Crystal record: Fe2PdMn6 (C2/m)

Fe2PdMn6 was derived from Fe2PdNi6 (C2/m) by replacing Ni by Mn.

PBEsol: plane-wave DFT, gave the structure
SevenNet-0: machine-learned potential, relaxed for itself

Computing times, on virtual CPUs of a shared AMD EPYC server
Method | k-points | One run
PBEsol | 11×11×5 | 1.8 min on 2 CPUs
SevenNet-0 | n/a | under 1 s on 1 CPU
PBEsol+DMFT (w2dynamics) | 10×10×10 | not given
One run is the wall time to compute the 9-atom cell from scratch, at fixed geometry with those k-points, plus any analysis of its bands, orbitals and charges, which differs between methods. DMFT's k-points and times are for primitive cells, which can have fewer atoms, and one run covers its bands and all the iterations of its loop.

The formation energy's elemental references include antiferromagnetic fcc Mn. Bulk Fe2PdMn6 was computed with parallel spins. At its relaxed geometry under PBEsol, the lower of two antiparallel starts ends about 65 meV per magnetic atom lower, so the moment, gap and stability given are not the ground state's.

Property | Method and value
Formation energy (eV/atom) | SevenNet-0 gives 0.081
Volume per atom (Å³) | SevenNet-0 gives 11.48
Bulk modulus (GPa) | SevenNet-0 gives 195

r2SCAN in a DFT program has no result, as it relaxes the crystal to another structure. The hybrid HSE06 in a DFT program has no result, as its electronic state failed the program's own checks. Dynamical mean-field theory (PBEsol+DMFT in w2dynamics; U = 6.6 eV and J = 0.82 eV on Fe d; U = 6 eV and J = 0.76 eV on Mn d; U = 5.1 eV and J = 0.7 eV on Pd d) describes the paramagnet at 600 K. Such results depend on U and J. The paramagnet is a metal whose quasiparticles are damped, so its mass enhancement is rough. It has a mass enhancement of 2.6 and unscreened d moments of up to 1.8 μB.

At 0 K, SevenNet-0 finds no imaginary vibration in a supercell of 36 atoms. In PBEsol it is unstable against its elements.

The crystal is monoclinic (C2/m). Its primitive cell in POSCAR format:
Fe2PdMn6
1.0
3.9562 -1.7458 -0.0335
3.9562 1.7458 -0.0335
-2.4127 0 7.172
Fe Mn Pd
2 6 1
Direct
0.3281 0.3281 0.7618
0.6719 0.6719 0.2382
0.0022 0.0022 0.3413
0.9978 0.9978 0.6587
0.3427 0.3427 0.1332
0.6573 0.6573 0.8668
0.3305 0.3305 0.449
0.6695 0.6695 0.551
0 0 0